Ni8Al (I4/mmm)

This crystal was modelled from Fe8Al (I4/mmm) by replacing Fe by Cr, then replacing Cr by Ni.

Method
PBEsol: plane-wave DFT (VASP), gave the structure
PET-OMat-S: machine-learned potential, relaxed for itself
MGGAC: meta-GGA DFT (VASP), at the PBEsol geometry
r2SCAN: meta-GGA DFT (VASP), at the PBEsol geometry

Computing times, on virtual CPUs of a shared Intel Xeon server
Method | k-points | One run
PBEsol (VASP) | 12×12×12 | not given
MGGAC (VASP) | 12×12×12 | not given
r2SCAN (VASP) | 12×12×12 | not given
PET-OMat-S | n/a | under 1 s on 1 CPU
PBEsol+DMFT (w2dynamics) | 10×10×10 | 12 min on 8 CPUs
One run is the wall time to compute the 9-atom cell from scratch, at fixed geometry with those k-points, plus any analysis of its bands, orbitals and charges, which differs between methods. DMFT's k-points and times are for primitive cells, which can have fewer atoms, and one run covers its bands and all the iterations of its loop.

The cell's proportions changed by 43% as it relaxed. MGGAC is a meta-GGA whose exchange comes from a model hole and depends on the kinetic energy density alone. The density of states is a broadened average over interpolated bands, and can be 20% or more from the value at the Fermi level itself. Bulk Ni8Al was computed with parallel spins. At its relaxed geometry under PBEsol, one antiparallel start ends about 20 meV per magnetic atom higher, and no other order was tried.

Structure
The crystal is tetragonal (I4/mmm). Its primitive cell in POSCAR format:
Ni8Al
1.0
-3.4925 0 0
-1.7463 3.694 -3.694
1.7463 -3.694 -3.694
Al Ni
1 8
Direct
0 0 0
0.6684 0 0.3367
0.3316 0 0.6633
0.3316 0.3367 0
0.6684 0.6633 0
0.665 0.335 0.665
0.335 0.665 0.335
0 0.665 0.665
0 0.335 0.335

Properties
Property | Method and value
Formation energy (eV/atom) | PBEsol gives −0.187, PET-OMat-S gives −0.182
Spin moment per atom (μB) | PBEsol gives 0.31, MGGAC gives 0.49, r2SCAN gives 0.44
Volume per atom (Å³) | PBEsol gives 10.59, PET-OMat-S gives 10.95
Bulk modulus (GPa) | PET-OMat-S gives 196
Density of states at E_F (states/eV per atom) | PBEsol gives 1.35, MGGAC gives 0.82, r2SCAN gives 0.94

It has no band gap in PBEsol, and the states at the Fermi level are mainly Ni d. Dynamical mean-field theory (PBEsol+DMFT in w2dynamics; U = 8.5 eV and J = 0.93 eV on Ni d) describes the paramagnet at 600 K. Such results depend on U and J. The paramagnet is a Fermi liquid. It has a mass enhancement of 1.9 and no large unscreened d moment.

Stability
At 0 K, PET-OMat-S finds no imaginary vibration in a supercell of 72 atoms.